Relaxed structures: Ga2PAs

Films of Ga2PAs with (11-20) faces were cut to different thicknesses. Each has the bulk's composition, and bare surfaces. The in-plane lattice was held at the bulk's, and all atoms relaxed.

The (11-20) surface of Ga2PAs (P3m1), 3.9 Å film, relaxed in PBEsol (VASP):
16
Lattice="12.892 0 0 0 6.771 0 0 0 14.9548" pbc="T T F"
As 10.613 1.081 6.202
As 7.355 5.694 6.201
P 4.14 1.018 6.388
P 0.951 5.752 6.389
Ga 6.288 0.838 7.201
Ga 12.813 0.896 7.155
Ga 3.099 5.901 7.193
Ga 9.558 5.904 7.158
Ga 3.099 2.515 7.762
Ga 9.558 2.519 7.797
Ga 6.288 4.224 7.754
Ga 12.813 4.281 7.8
P 0.951 2.366 8.565
P 4.14 4.403 8.566
As 7.355 2.309 8.754
As 10.613 4.467 8.752

The (11-20) surface of Ga2PAs (P3m1), 5.9 Å film, relaxed in PBEsol (VASP):
24
Lattice="12.892 0 0 0 6.771 0 0 0 16.9095" pbc="T T F"
As 10.551 1.305 6.222
As 7.239 5.474 6.221
P 4.026 1.234 6.364
P 0.887 5.529 6.365
Ga 9.52 5.985 6.825
Ga 6.23 0.786 6.852
Ga 12.811 0.793 6.889
Ga 3.073 5.978 6.913
Ga 9.829 2.135 8.455
Ga 3.347 2.176 8.455
P 0.935 2.272 8.455
As 7.335 2.281 8.455
P 4.103 4.49 8.455
As 10.609 4.501 8.455
Ga 0.217 4.588 8.455
Ga 6.509 4.64 8.455
Ga 12.811 0.793 10.021
Ga 3.073 5.978 9.996
Ga 6.23 0.786 10.057
Ga 9.52 5.985 10.084
P 4.026 1.234 10.546
P 0.887 5.529 10.544
As 10.551 1.305 10.688
As 7.239 5.474 10.688

The (11-20) surface of Ga2PAs (P3m1), 7.8 Å film, relaxed in PBEsol (VASP):
32
Lattice="12.892 0 0 0 6.771 0 0 0 18.8643" pbc="T T F"
As 10.552 1.267 6.191
As 7.24 5.515 6.18
P 4.012 1.19 6.396
P 0.87 5.57 6.408
Ga 6.2 0.761 6.942
Ga 9.492 6.003 6.898
Ga 12.772 0.799 6.996
Ga 3.034 5.981 7.037
Ga 9.762 2.199 8.324
Ga 6.462 4.577 8.321
Ga 3.311 2.22 8.395
Ga 0.16 4.544 8.401
P 0.92 2.278 8.48
As 7.297 2.271 8.472
P 4.083 4.487 8.48
As 10.577 4.507 8.469
P 4.083 1.102 10.384
As 10.577 1.122 10.395
P 0.92 5.663 10.385
As 7.297 5.656 10.393
Ga 0.16 1.159 10.464
Ga 6.462 1.191 10.543
Ga 3.311 5.605 10.469
Ga 9.762 5.584 10.541
Ga 3.034 2.595 11.828
Ga 6.2 4.147 11.922
Ga 12.772 4.184 11.868
Ga 9.492 2.617 11.966
P 0.87 2.185 12.456
P 4.012 4.575 12.468
As 7.24 2.13 12.684
As 10.552 4.652 12.674

The (11-20) surface of Ga2PAs (P3m1), 9.8 Å film, relaxed in PBEsol (VASP):
40
Lattice="12.892 0 0 0 6.771 0 0 0 20.8191" pbc="T T F"
As 10.54 1.279 6.2
As 7.216 5.503 6.189
P 3.984 1.202 6.413
P 0.854 5.559 6.426
Ga 6.179 0.761 6.907
Ga 9.474 6.009 6.867
Ga 12.755 0.788 6.997
Ga 3.015 5.987 7.038
Ga 9.755 2.196 8.344
Ga 6.446 4.581 8.345
Ga 3.292 2.215 8.431
As 7.292 2.283 8.408
Ga 0.151 4.548 8.433
As 10.572 4.498 8.409
P 0.907 2.283 8.474
P 4.071 4.478 8.471
Ga 0.15 1.126 10.41
P 4.054 1.132 10.41
As 10.57 1.143 10.41
Ga 6.429 1.154 10.41
P 0.911 5.634 10.41
Ga 3.299 5.633 10.41
As 7.266 5.631 10.41
Ga 9.724 5.626 10.41
P 0.907 2.283 12.345
P 4.071 4.478 12.348
Ga 3.292 2.215 12.388
As 7.292 2.283 12.411
Ga 0.151 4.548 12.386
As 10.572 4.498 12.41
Ga 9.755 2.196 12.475
Ga 6.446 4.581 12.474
Ga 12.755 0.788 13.822
Ga 3.015 5.987 13.781
Ga 6.179 0.761 13.912
Ga 9.474 6.009 13.952
P 3.984 1.202 14.406
P 0.854 5.559 14.393
As 10.54 1.279 14.619
As 7.216 5.503 14.63
